Monoclinic As2P5Br3 from first principles

This crystal was built from As2P5Cl3 (Cm; itself made from As2Se3 by substitution) by replacing Cl by Br.

Structure relaxed by PBE+D3(BJ) in the program VASP.

Computing times, on virtual CPUs of a shared server
Method | k-points | One run
PBE+D3(BJ) (VASP) | 10×10×4 | 4.1 min on 2 CPUs
r2SCAN+rVV10 (VASP) | 10×10×4 | 5.6 min on 8 CPUs
One run is the wall time to compute the 10-atom cell from scratch, at fixed geometry with those k-points, plus any analysis of its bands, orbitals and charges, which differs between methods.

An atom moved by 1.5 Å as the cell relaxed, so its bonds may not be those that it was built with. The cell's proportions changed by 82% as it relaxed. A machine-learned potential finds that this structure, once disturbed, distorts and gains at least 31 meV per atom. The density of states is a broadened average over interpolated bands, and can be 20% or more from the value at the Fermi level itself. In a related crystal, the density of states at E_F still moved on a denser k-mesh. The formation energy's elemental references include the Br2 molecule and orthorhombic P.

Formation energy (eV/atom): PBE+D3(BJ) gives −0.080
Volume per atom (Å³): PBE+D3(BJ) gives 22.18
Density of states at E_F (states/eV per atom): PBE+D3(BJ) gives 0.28

It has no band gap in PBE+D3(BJ), and the states at the Fermi level are mainly P p and Br p.

Monoclinic, Cm (No. 8), with a = 11.177 Å, b = 3.473 Å, c = 11.718 Å, β = 102.8°
P 2a (0.4738, 0, 0.4055), 2a (0.6959, 0, 0.4789), 2a (0.9768, 0, 0.2780), 2a (0.2489, 0, 0.3759), 2a (0.3240, 0, 0.0621)
Br 2a (0.0063, 0, 0.5979), 2a (0.7985, 0, 0.7854), 2a (0.5388, 0, 0.9622)
As 2a (0.7651, 0, 0.1767), 2a (0.1719, 0, 0.8774)